Relaxed structures: Sn2S3Se

In Sn2S3Se, one Se atom in 4 was replaced by As or Sb. All runs used one cell of 24 atoms, in which the atoms and the lattice relaxed.

Sn2S3Se (P3m1), relaxed in LDA (VASP):
{"group": "P3m1", "cell": {"a": 3.674, "c": 11.563}, "sites": [["S", "1b", "1/3", "2/3", 0.002], ["S", "1b", "1/3", "2/3", 0.4909], ["S", "1c", "2/3", "1/3", 0.2539], ["Se", "1a", 0, 0, 0.7571], ["Sn", "1a", 0, 0, 0.1284], ["Sn", "1c", "2/3", "1/3", 0.6177]]}

Sn2S3Se (P3m1), relaxed in revPBE+D3(BJ) (SIESTA):
{"group": "P3m1", "cell": {"a": 3.726, "c": 11.372}, "sites": [["S", "1b", "1/3", "2/3", 0.4851], ["S", "1b", "1/3", "2/3", 0.999], ["S", "1c", "2/3", "1/3", 0.2591], ["Se", "1a", 0, 0, 0.7606], ["Sn", "1a", 0, 0, 0.1299], ["Sn", "1c", "2/3", "1/3", 0.6162]]}

As substituting for Se in Sn2S3Se (P3m1), 1 in 4, relaxed in PBE+D3(BJ) (Quantum ESPRESSO):
{"group": "P3m1", "cell": {"a": 7.379, "c": 11.89}, "sites": [["As", "1a", 0, 0, 0.7639], ["S", "1b", "1/3", "2/3", 0.2514], ["S", "1c", "2/3", "1/3", 0.0033], ["S", "1c", "2/3", "1/3", 0.4964], ["S", "3d", 0.1663, 0.3327, 0.0032], ["S", "3d", 0.1693, 0.3386, 0.4894], ["S", "3d", 0.3337, 0.1669, 0.2519], ["Se", "3d", 0.0004, 0.5002, 0.7577], ["Sn", "1a", 0, 0, 0.1285], ["Sn", "1b", "1/3", "2/3", 0.6178], ["Sn", "3d", 0, 0.5, 0.1279], ["Sn", "3d", 0.327, 0.1635, 0.6163]]}

As substituting for Se in Sn2S3Se (P3m1), 1 in 4, relaxed in LDA (VASP):
{"group": "P3m1", "cell": {"a": 7.297, "c": 11.683}, "sites": [["As", "1a", 0, 0, 0.7649], ["S", "1b", "1/3", "2/3", 0.2532], ["S", "1c", "2/3", "1/3", 0.0024], ["S", "1c", "2/3", "1/3", 0.4945], ["S", "3d", 0.1663, 0.3326, 0.0021], ["S", "3d", 0.1697, 0.3394, 0.4877], ["S", "3d", 0.3334, 0.1667, 0.2536], ["Se", "3d", 0.0004, 0.5002, 0.7588], ["Sn", "1a", 0, 0, 0.1287], ["Sn", "1b", "1/3", "2/3", 0.6179], ["Sn", "3d", 0.0001, 0.5, 0.1284], ["Sn", "3d", 0.3274, 0.1637, 0.6156]]}

As substituting for Se in Sn2S3Se (P3m1), 1 in 4, relaxed in revPBE+D3(BJ) (SIESTA):
{"group": "P3m1", "cell": {"a": 7.402, "c": 11.478}, "sites": [["As", "1a", 0, 0, 0.7688], ["S", "1b", "1/3", "2/3", 0.2578], ["S", "1c", "2/3", "1/3", 0.489], ["S", "1c", "2/3", "1/3", 0.9989], ["S", "3d", 0.1661, 0.3321, 0.9989], ["S", "3d", 0.1693, 0.3387, 0.482], ["S", "3d", 0.3342, 0.1671, 0.2589], ["Se", "3d", 0.0003, 0.5001, 0.7624], ["Sn", "1a", 0, 0, 0.1308], ["Sn", "1b", "1/3", "2/3", 0.6163], ["Sn", "3d", 0.3268, 0.1634, 0.6145], ["Sn", "3d", 0.5, 0.0001, 0.1294]]}

Sb substituting for Se in Sn2S3Se (P3m1), 1 in 4, relaxed in PBE+D3(BJ) (Quantum ESPRESSO):
{"group": "P3m1", "cell": {"a": 7.395, "c": 11.965}, "sites": [["S", "1b", "1/3", "2/3", 0.2522], ["S", "1c", "2/3", "1/3", 0.0056], ["S", "1c", "2/3", "1/3", 0.4908], ["S", "3d", 0.1667, 0.3334, 0.0056], ["S", "3d", 0.1714, 0.3428, 0.4871], ["S", "3d", 0.3338, 0.1669, 0.253], ["Sb", "1a", 0, 0, 0.7812], ["Se", "3d", 0.501, 0.002, 0.7548], ["Sn", "1a", 0, 0, 0.131], ["Sn", "1b", "1/3", "2/3", 0.6194], ["Sn", "3d", 0.3296, 0.1648, 0.6095], ["Sn", "3d", 0.5003, 0.0006, 0.1299]]}

Sb substituting for Se in Sn2S3Se (P3m1), 1 in 4, relaxed in LDA (VASP):
{"group": "P3m1", "cell": {"a": 7.317, "c": 11.767}, "sites": [["S", "1b", "1/3", "2/3", 0.2542], ["S", "1c", "2/3", "1/3", 0.0053], ["S", "1c", "2/3", "1/3", 0.489], ["S", "3d", 0.1666, 0.3333, 0.005], ["S", "3d", 0.1716, 0.3432, 0.4853], ["S", "3d", 0.3336, 0.1668, 0.2548], ["Sb", "1a", 0, 0, 0.782], ["Se", "3d", 0.5015, 0.0029, 0.7549], ["Sn", "1a", 0, 0, 0.1315], ["Sn", "1b", "1/3", "2/3", 0.6191], ["Sn", "3d", 0.3297, 0.1648, 0.6089], ["Sn", "3d", 0.5003, 0.0006, 0.1307]]}

Sb substituting for Se in Sn2S3Se (P3m1), 1 in 4, relaxed in revPBE+D3(BJ) (SIESTA):
{"group": "P3m1", "cell": {"a": 7.42, "c": 11.555}, "sites": [["S", "1b", "1/3", "2/3", 0.2585], ["S", "1c", "2/3", "1/3", 0.0009], ["S", "1c", "2/3", "1/3", 0.4838], ["S", "3d", 0.1665, 0.3331, 0.0012], ["S", "3d", 0.1715, 0.343, 0.4798], ["S", "3d", 0.3341, 0.167, 0.2598], ["Sb", "1a", 0, 0, 0.7855], ["Se", "3d", 0.5012, 0.0024, 0.7597], ["Sn", "1a", 0, 0, 0.1336], ["Sn", "1b", "1/3", "2/3", 0.6183], ["Sn", "3d", 0.3294, 0.1647, 0.6079], ["Sn", "3d", 0.5006, 0.0011, 0.1313]]}
